Relaxed structures: In3Ga3S2Se4

In a sheet of In3Ga3S2Se4, every In atom was replaced by Ag, Au or Tl. Each began in the structure of In3Ga3S2Se4, and the atoms and the in-plane lattice relaxed within its symmetry.

A sheet of Ag3Ga3S2Se4, relaxed in PBEsol (GPAW):
12
Lattice="8.7105 -0.2678 0 -0.7173 3.7397 0 0 0 17.9247" pbc="T T F"
Se 5.427 2.98 5.709
S 2.466 0.473 6.026
Ga 3.179 2.549 6.788
Ga 6.37 1.222 7.109
Ag 1.088 0.209 8.045
S 7.947 1.524 8.652
Se 3.608 2.631 9.132
Ag 5.662 1.086 9.607
Ag 1.361 2.2 10.266
Se 1.187 0.228 11.94
Ga 6.931 3.268 11.955
Se 5.86 1.124 12.228

A sheet of Au3Ga3S2Se4, unstable to distortion according to a learned potential, relaxed in PBEsol (GPAW):
12
Lattice="10.3451 0.0131 0 -0.7294 3.8025 0 0 0 17.9247" pbc="T T F"
Se 5.728 3.07 6.405
S 2.824 0.542 7.042
S 9.31 1.786 6.991
Ga 7.161 1.374 7.541
Ga 3.608 2.663 7.63
Au 0.535 0.103 7.751
Au 6.355 1.219 9.918
Se 4.308 2.798 9.932
Ga 9.423 3.779 10.138
Se 8.517 1.634 10.964
Au 2.243 2.401 11.156
Se 1.355 0.26 11.99

A sheet of Tl3Ga3S2Se4, relaxed in PBEsol (GPAW):
12
Lattice="10.2248 0.0133 0 -0.7208 3.7576 0 0 0 18.1663" pbc="T T F"
Se 5.12 2.93 6.453
S 8.725 1.674 6.625
S 2.234 0.428 6.661
Ga 6.642 1.274 7.506
Ga 2.922 2.508 7.532
Tl 9.439 3.759 8.09
Tl 6.514 1.25 10.114
Tl 2.925 2.509 10.148
Ga 0.06 0.012 10.748
Se 2.2 0.422 11.709
Se 8.755 1.679 11.663
Se 5.118 2.93 11.654

A sheet of Ag3Ga3S2Se4, held on the lattice of In3Ga3S2Se4, relaxed in PBEsol (GPAW):
12
Lattice="10.0853 -0.0021 0 -0.7166 3.7358 0 0 0 18.1407" pbc="T T F"
S 1.596 0.306 6.157
Se 4.392 2.779 6.974
Ga 1.887 2.299 7.439
Ag 8.925 3.649 7.368
Ga 5.841 1.12 8.192
S 8.044 1.543 8.237
Se 2.445 0.469 9.44
Ag 4.28 2.758 9.662
Ag 6.964 1.336 10.601
Ga 0.595 0.114 10.852
Se 5.416 2.975 11.829
Se 9.409 1.805 11.911
